Computed properties of HgPbS2 (P4/mmm)

This crystal was derived from PbS (R3m) by replacing 50% of the Pb by Hg in an ordered pattern.

How was it computed?
The geometry is from PBEsol (VASP, 450 eV cutoff) under symmetry constraints. Values from the machine-learned potential PET-MAD-S 1.6 follow a separate relaxation.

Computing times, on virtual CPUs of a shared server
Method | k-points | One run
PBEsol (VASP) | 10×10×7 | 58 s on 1 CPU
r2SCAN (VASP) | 10×10×7 | 2 min on 2 CPUs
PET-MAD-S 1.6 | n/a | under 1 s on 1 CPU
One run is the wall time to compute the 4-atom cell from scratch, at fixed geometry with those k-points, plus any analysis of its bands, orbitals and charges, which differs between methods.

The density of states is a broadened average over interpolated bands, and can be 20% or more from the value at the Fermi level itself. The formation energy's elemental references include the S8 molecule.

Where are the atoms?
The crystal is tetragonal, P4/mmm (No. 123), with a = 4.027 Å, c = 5.664 Å. Its sites are S 1b (0, 0, 1/2), 1c (1/2, 1/2, 0); Pb 1a (0, 0, 0); Hg 1d (1/2, 1/2, 1/2).

What does the calculation predict?
Property | Method and value
Formation energy (eV/atom) | PBEsol gives −0.272, PET-MAD-S 1.6 gives −0.362
Volume per atom (Å³) | PBEsol gives 22.97, PET-MAD-S 1.6 gives 24.08
Bulk modulus (GPa) | PBEsol gives 66, PET-MAD-S 1.6 gives 62
Density of states at E_F (states/eV per atom) | PBEsol gives 0.23
Shear modulus (GPa) | PBEsol gives 25, PET-MAD-S 1.6 gives 25
Debye temperature from elasticity (K) | PBEsol gives 202, PET-MAD-S 1.6 gives 201
Highest phonon at Γ (cm⁻¹) | PBEsol gives 195, PET-MAD-S 1.6 gives 171

It has no band gap in PBEsol. Local-orbital vdW-DF2 in the program SIESTA disagrees on the volume per atom, giving 27.24 Å³.

What is known of its stability?
At 0 K, PBEsol finds no imaginary vibration at the zone centre, though PET-MAD-S 1.6 finds it unstable, with imaginary vibration in a supercell of 32 atoms (down to 136i cm⁻¹).